Relaxed structures: CsCuBr3

In CsCuBr3, every Br atom was replaced by Cl or I. Each began in the structure of CsCuBr3, and the atoms and the lattice relaxed within its symmetry.

CsCuBr3 (P63/mmc), spin-polarized, unstable to distortion according to a learned potential, relaxed in PBEsol (VASP):
{"group": "P6_3/mmc", "cell": {"a": 7.308, "c": 6.214}, "sites": [["Br", "6h", 0.1614, 0.3227, 0.25], ["Cs", "2d", "1/3", "2/3", 0.75], ["Cu", "2a", 0, 0, 0]]}

CsCuCl3 (P63/mmc), spin-polarized, unstable to distortion according to a learned potential, relaxed in PBEsol (VASP):
{"group": "P6_3/mmc", "cell": {"a": 7.077, "c": 5.869}, "sites": [["Cl", "6h", 0.1562, 0.3123, 0.25], ["Cs", "2d", "1/3", "2/3", 0.75], ["Cu", "2a", 0, 0, 0]]}

CsCuCl3 (P63/mmc), held on the lattice of CsCuBr3, spin-polarized, relaxed in PBEsol (VASP):
{"group": "P6_3/mmc", "cell": {"a": 7.308, "c": 6.214}, "sites": [["Cl", "6h", 0.1486, 0.2972, 0.25], ["Cs", "2d", "1/3", "2/3", 0.75], ["Cu", "2a", 0, 0, 0]]}
